Relaxed structures: Hf5S2Se6Te2

Biaxial strain was applied to Hf5S2Se6Te2 in the (0001) plane. Positive strain is tensile. The atoms and the rest of the lattice relaxed, so that the only stress is the imposed one.

Hf5S2Se6Te2 (P3m1), relaxed in rev-vdW-DF2 (VASP):
{"group": "P3m1", "cell": {"a": 3.742, "c": 31.188}, "sites": [["Hf", "1b", "1/3", "2/3", 0.001], ["Hf", "1b", "1/3", "2/3", 0.2139], ["Hf", "1b", "1/3", "2/3", 0.3947], ["Hf", "1b", "1/3", "2/3", 0.593], ["Hf", "1b", "1/3", "2/3", 0.8053], ["S", "1a", 0, 0, 0.3507], ["S", "1c", "2/3", "1/3", 0.2561], ["Se", "1a", 0, 0, 0.5424], ["Se", "1a", 0, 0, 0.9504], ["Se", "1c", "2/3", "1/3", 0.0518], ["Se", "1c", "2/3", "1/3", 0.446], ["Se", "1c", "2/3", "1/3", 0.6438], ["Se", "1c", "2/3", "1/3", 0.8544], ["Te", "1a", 0, 0, 0.1524], ["Te", "1a", 0, 0, 0.7441]]}

Hf5S2Se6Te2 (P3m1), -1.2% biaxial strain in the (0001) plane, relaxed in r2SCAN+D3(BJ) (VASP):
{"group": "P3m1", "cell": {"a": 3.711, "c": 31.514}, "sites": [["Hf", "1b", "1/3", "2/3", 0.0008], ["Hf", "1b", "1/3", "2/3", 0.214], ["Hf", "1b", "1/3", "2/3", 0.3948], ["Hf", "1b", "1/3", "2/3", 0.593], ["Hf", "1b", "1/3", "2/3", 0.8052], ["S", "1a", 0, 0, 0.3513], ["S", "1c", "2/3", "1/3", 0.2558], ["Se", "1a", 0, 0, 0.5433], ["Se", "1a", 0, 0, 0.951], ["Se", "1c", "2/3", "1/3", 0.0506], ["Se", "1c", "2/3", "1/3", 0.4452], ["Se", "1c", "2/3", "1/3", 0.6429], ["Se", "1c", "2/3", "1/3", 0.8536], ["Te", "1a", 0, 0, 0.1535], ["Te", "1a", 0, 0, 0.7453]]}

Hf5S2Se6Te2 (P3m1), -1.2% biaxial strain in the (0001) plane, relaxed in rev-vdW-DF2 (VASP):
{"group": "P3m1", "cell": {"a": 3.697, "c": 31.371}, "sites": [["Hf", "1b", "1/3", "2/3", 0.001], ["Hf", "1b", "1/3", "2/3", 0.2139], ["Hf", "1b", "1/3", "2/3", 0.3947], ["Hf", "1b", "1/3", "2/3", 0.5929], ["Hf", "1b", "1/3", "2/3", 0.8054], ["S", "1a", 0, 0, 0.3503], ["S", "1c", "2/3", "1/3", 0.2567], ["Se", "1a", 0, 0, 0.542], ["Se", "1a", 0, 0, 0.95], ["Se", "1c", "2/3", "1/3", 0.052], ["Se", "1c", "2/3", "1/3", 0.4464], ["Se", "1c", "2/3", "1/3", 0.644], ["Se", "1c", "2/3", "1/3", 0.855], ["Te", "1a", 0, 0, 0.1521], ["Te", "1a", 0, 0, 0.7437]]}

Hf5S2Se6Te2 (P3m1), +1.2% biaxial strain in the (0001) plane, relaxed in r2SCAN+D3(BJ) (VASP):
{"group": "P3m1", "cell": {"a": 3.801, "c": 31.166}, "sites": [["Hf", "1b", "1/3", "2/3", 0.001], ["Hf", "1b", "1/3", "2/3", 0.2141], ["Hf", "1b", "1/3", "2/3", 0.3946], ["Hf", "1b", "1/3", "2/3", 0.5929], ["Hf", "1b", "1/3", "2/3", 0.8052], ["S", "1a", 0, 0, 0.3521], ["S", "1c", "2/3", "1/3", 0.255], ["Se", "1a", 0, 0, 0.5439], ["Se", "1a", 0, 0, 0.9519], ["Se", "1c", "2/3", "1/3", 0.0501], ["Se", "1c", "2/3", "1/3", 0.4444], ["Se", "1c", "2/3", "1/3", 0.6421], ["Se", "1c", "2/3", "1/3", 0.8528], ["Te", "1a", 0, 0, 0.1542], ["Te", "1a", 0, 0, 0.7458]]}

Hf5S2Se6Te2 (P3m1), +1.2% biaxial strain in the (0001) plane, relaxed in rev-vdW-DF2 (VASP):
{"group": "P3m1", "cell": {"a": 3.787, "c": 30.995}, "sites": [["Hf", "1b", "1/3", "2/3", 0.0011], ["Hf", "1b", "1/3", "2/3", 0.214], ["Hf", "1b", "1/3", "2/3", 0.3947], ["Hf", "1b", "1/3", "2/3", 0.5931], ["Hf", "1b", "1/3", "2/3", 0.8051], ["S", "1a", 0, 0, 0.3512], ["S", "1c", "2/3", "1/3", 0.2557], ["Se", "1a", 0, 0, 0.5428], ["Se", "1a", 0, 0, 0.9508], ["Se", "1c", "2/3", "1/3", 0.0515], ["Se", "1c", "2/3", "1/3", 0.4457], ["Se", "1c", "2/3", "1/3", 0.6435], ["Se", "1c", "2/3", "1/3", 0.8538], ["Te", "1a", 0, 0, 0.1527], ["Te", "1a", 0, 0, 0.7444]]}

Hf5S2Se6Te2 (P3m1), +2.4% biaxial strain in the (0001) plane, relaxed in r2SCAN+D3(BJ) (VASP):
{"group": "P3m1", "cell": {"a": 3.846, "c": 30.97}, "sites": [["Hf", "1b", "1/3", "2/3", 0.001], ["Hf", "1b", "1/3", "2/3", 0.2142], ["Hf", "1b", "1/3", "2/3", 0.3946], ["Hf", "1b", "1/3", "2/3", 0.5929], ["Hf", "1b", "1/3", "2/3", 0.8052], ["S", "1a", 0, 0, 0.3526], ["S", "1c", "2/3", "1/3", 0.2546], ["Se", "1a", 0, 0, 0.5442], ["Se", "1a", 0, 0, 0.9522], ["Se", "1c", "2/3", "1/3", 0.0497], ["Se", "1c", "2/3", "1/3", 0.4441], ["Se", "1c", "2/3", "1/3", 0.6417], ["Se", "1c", "2/3", "1/3", 0.8523], ["Te", "1a", 0, 0, 0.1546], ["Te", "1a", 0, 0, 0.746]]}

Hf5S2Se6Te2 (P3m1), +2.4% biaxial strain in the (0001) plane, relaxed in rev-vdW-DF2 (VASP):
{"group": "P3m1", "cell": {"a": 3.831, "c": 30.814}, "sites": [["Hf", "1b", "1/3", "2/3", 0.0012], ["Hf", "1b", "1/3", "2/3", 0.2142], ["Hf", "1b", "1/3", "2/3", 0.3946], ["Hf", "1b", "1/3", "2/3", 0.593], ["Hf", "1b", "1/3", "2/3", 0.8051], ["S", "1a", 0, 0, 0.3516], ["S", "1c", "2/3", "1/3", 0.2553], ["Se", "1a", 0, 0, 0.5431], ["Se", "1a", 0, 0, 0.9512], ["Se", "1c", "2/3", "1/3", 0.0512], ["Se", "1c", "2/3", "1/3", 0.4453], ["Se", "1c", "2/3", "1/3", 0.643], ["Se", "1c", "2/3", "1/3", 0.8534], ["Te", "1a", 0, 0, 0.1531], ["Te", "1a", 0, 0, 0.7446]]}

Hf5S2Se6Te2 (P3m1), +2.4% biaxial strain in the (0001) plane, other dimensions held, relaxed in r2SCAN+D3(BJ) (VASP):
{"group": "P3m1", "cell": {"a": 3.846, "c": 31.343}, "sites": [["Hf", "1b", "1/3", "2/3", 0.0011], ["Hf", "1b", "1/3", "2/3", 0.2139], ["Hf", "1b", "1/3", "2/3", 0.3944], ["Hf", "1b", "1/3", "2/3", 0.5929], ["Hf", "1b", "1/3", "2/3", 0.8054], ["S", "1a", 0, 0, 0.3528], ["S", "1c", "2/3", "1/3", 0.254], ["Se", "1a", 0, 0, 0.5447], ["Se", "1a", 0, 0, 0.9529], ["Se", "1c", "2/3", "1/3", 0.0493], ["Se", "1c", "2/3", "1/3", 0.4434], ["Se", "1c", "2/3", "1/3", 0.6412], ["Se", "1c", "2/3", "1/3", 0.8521], ["Te", "1a", 0, 0, 0.1549], ["Te", "1a", 0, 0, 0.7469]]}

Hf5S2Se6Te2 (P3m1), +2.4% biaxial strain in the (0001) plane, other dimensions held, relaxed in rev-vdW-DF2 (VASP):
{"group": "P3m1", "cell": {"a": 3.831, "c": 31.185}, "sites": [["Hf", "1b", "1/3", "2/3", 0.0012], ["Hf", "1b", "1/3", "2/3", 0.2139], ["Hf", "1b", "1/3", "2/3", 0.3945], ["Hf", "1b", "1/3", "2/3", 0.593], ["Hf", "1b", "1/3", "2/3", 0.8053], ["S", "1a", 0, 0, 0.3519], ["S", "1c", "2/3", "1/3", 0.2546], ["Se", "1a", 0, 0, 0.5436], ["Se", "1a", 0, 0, 0.9518], ["Se", "1c", "2/3", "1/3", 0.0508], ["Se", "1c", "2/3", "1/3", 0.4447], ["Se", "1c", "2/3", "1/3", 0.6426], ["Se", "1c", "2/3", "1/3", 0.8531], ["Te", "1a", 0, 0, 0.1534], ["Te", "1a", 0, 0, 0.7454]]}
